Relaxed structures: HfO2

Biaxial strain was applied to HfO2 in the (001) plane. Positive strain is tensile. The atoms and the rest of the lattice relaxed, so that the only stress is the imposed one.

HfO2 (P42/mnm), relaxed in r2SCAN (VASP):
{"group": "P4_2/mnm", "cell": {"a": 4.816, "c": 3.206}, "sites": [["Hf", "2a", 0, 0, 0], ["O", "4f", 0.1949, 0.8051, 0.5]]}

HfO2 (P42/mnm), relaxed in LAK (VASP):
{"group": "P4_2/mnm", "cell": {"a": 4.841, "c": 3.225}, "sites": [["Hf", "2a", 0, 0, 0], ["O", "4f", 0.1947, 0.8053, 0.5]]}

HfO2 (P42/mnm), -2% biaxial strain in the (001) plane, relaxed in r2SCAN (VASP):
{"group": "P4_2/mnm", "cell": {"a": 4.72, "c": 3.25}, "sites": [["Hf", "2a", 0, 0, 0], ["O", "4f", 0.1939, 0.8061, 0.5]]}

HfO2 (P42/mnm), -2% biaxial strain in the (001) plane, relaxed in PBEsol (VASP):
{"group": "P4_2/mnm", "cell": {"a": 4.715, "c": 3.242}, "sites": [["Hf", "2a", 0, 0, 0], ["O", "4f", 0.1938, 0.8062, 0.5]]}

HfO2 (P42/mnm), -2% biaxial strain in the (001) plane, relaxed in TM (VASP):
{"group": "P4_2/mnm", "cell": {"a": 4.729, "c": 3.257}, "sites": [["Hf", "2a", 0, 0, 0], ["O", "4f", 0.194, 0.806, 0.5]]}

HfO2 (P42/mnm), -2% biaxial strain in the (001) plane, relaxed in LAK (VASP):
{"group": "P4_2/mnm", "cell": {"a": 4.745, "c": 3.268}, "sites": [["Hf", "2a", 0, 0, 0], ["O", "4f", 0.1939, 0.8061, 0.5]]}

HfO2 (P42/mnm), -1% biaxial strain in the (001) plane, relaxed in r2SCAN (VASP):
{"group": "P4_2/mnm", "cell": {"a": 4.768, "c": 3.227}, "sites": [["Hf", "2a", 0, 0, 0], ["O", "4f", 0.1945, 0.8055, 0.5]]}

HfO2 (P42/mnm), -1% biaxial strain in the (001) plane, relaxed in PBEsol (VASP):
{"group": "P4_2/mnm", "cell": {"a": 4.763, "c": 3.22}, "sites": [["Hf", "2a", 0, 0, 0], ["O", "4f", 0.1944, 0.8056, 0.5]]}

HfO2 (P42/mnm), -1% biaxial strain in the (001) plane, relaxed in TM (VASP):
{"group": "P4_2/mnm", "cell": {"a": 4.777, "c": 3.233}, "sites": [["Hf", "2a", 0, 0, 0], ["O", "4f", 0.1946, 0.8054, 0.5]]}

HfO2 (P42/mnm), -1% biaxial strain in the (001) plane, relaxed in LAK (VASP):
{"group": "P4_2/mnm", "cell": {"a": 4.793, "c": 3.246}, "sites": [["Hf", "2a", 0, 0, 0], ["O", "4f", 0.1944, 0.8056, 0.5]]}

HfO2 (P42/mnm), +1% biaxial strain in the (001) plane, relaxed in r2SCAN (VASP):
{"group": "P4_2/mnm", "cell": {"a": 4.865, "c": 3.187}, "sites": [["Hf", "2a", 0, 0, 0], ["O", "4f", 0.1951, 0.8049, 0.5]]}

HfO2 (P42/mnm), +1% biaxial strain in the (001) plane, relaxed in PBEsol (VASP):
{"group": "P4_2/mnm", "cell": {"a": 4.859, "c": 3.178}, "sites": [["Hf", "2a", 0, 0, 0], ["O", "4f", 0.1952, 0.8048, 0.5]]}

HfO2 (P42/mnm), +1% biaxial strain in the (001) plane, relaxed in TM (VASP):
{"group": "P4_2/mnm", "cell": {"a": 4.874, "c": 3.191}, "sites": [["Hf", "2a", 0, 0, 0], ["O", "4f", 0.1954, 0.8046, 0.5]]}

HfO2 (P42/mnm), +1% biaxial strain in the (001) plane, relaxed in LAK (VASP):
{"group": "P4_2/mnm", "cell": {"a": 4.89, "c": 3.206}, "sites": [["Hf", "2a", 0, 0, 0], ["O", "4f", 0.1949, 0.8051, 0.5]]}

HfO2 (P42/mnm), +2% biaxial strain in the (001) plane, relaxed in r2SCAN (VASP):
{"group": "P4_2/mnm", "cell": {"a": 4.913, "c": 3.169}, "sites": [["Hf", "2a", 0, 0, 0], ["O", "4f", 0.1951, 0.8049, 0.5]]}

HfO2 (P42/mnm), +2% biaxial strain in the (001) plane, relaxed in PBEsol (VASP):
{"group": "P4_2/mnm", "cell": {"a": 4.907, "c": 3.16}, "sites": [["Hf", "2a", 0, 0, 0], ["O", "4f", 0.1953, 0.8047, 0.5]]}

HfO2 (P42/mnm), +2% biaxial strain in the (001) plane, relaxed in TM (VASP):
{"group": "P4_2/mnm", "cell": {"a": 4.922, "c": 3.172}, "sites": [["Hf", "2a", 0, 0, 0], ["O", "4f", 0.1955, 0.8045, 0.5]]}

HfO2 (P42/mnm), +2% biaxial strain in the (001) plane, relaxed in LAK (VASP):
{"group": "P4_2/mnm", "cell": {"a": 4.938, "c": 3.188}, "sites": [["Hf", "2a", 0, 0, 0], ["O", "4f", 0.1948, 0.8052, 0.5]]}

HfO2 (P42/mnm), +2% biaxial strain in the (001) plane, other dimensions held, relaxed in r2SCAN (VASP):
{"group": "P4_2/mnm", "cell": {"a": 4.913, "c": 3.206}, "sites": [["Hf", "2a", 0, 0, 0], ["O", "4f", 0.1945, 0.8055, 0.5]]}

HfO2 (P42/mnm), +2% biaxial strain in the (001) plane, other dimensions held, relaxed in PBEsol (VASP):
{"group": "P4_2/mnm", "cell": {"a": 4.907, "c": 3.198}, "sites": [["Hf", "2a", 0, 0, 0], ["O", "4f", 0.1946, 0.8054, 0.5]]}

HfO2 (P42/mnm), +2% biaxial strain in the (001) plane, other dimensions held, relaxed in TM (VASP):
{"group": "P4_2/mnm", "cell": {"a": 4.922, "c": 3.212}, "sites": [["Hf", "2a", 0, 0, 0], ["O", "4f", 0.1948, 0.8052, 0.5]]}

HfO2 (P42/mnm), +2% biaxial strain in the (001) plane, other dimensions held, relaxed in LAK (VASP):
{"group": "P4_2/mnm", "cell": {"a": 4.938, "c": 3.225}, "sites": [["Hf", "2a", 0, 0, 0], ["O", "4f", 0.1942, 0.8058, 0.5]]}
